Relaxed structures: MgZnSe2

In MgZnSe2, every Mg atom was replaced by Be or Cd. Each began in the structure of MgZnSe2, and the atoms and the lattice relaxed within its symmetry.

BeZnSe2 (R3m), relaxed in PBE (GPAW):
{"group": "R3m", "cell": {"a": 3.86, "c": 19.002}, "sites": [["Be", "3a", 0, 0, 0.4998], ["Se", "3a", 0, 0, 0.3824], ["Se", "3a", 0, 0, 0.8691], ["Zn", "3a", 0, 0, 0.9988]]}
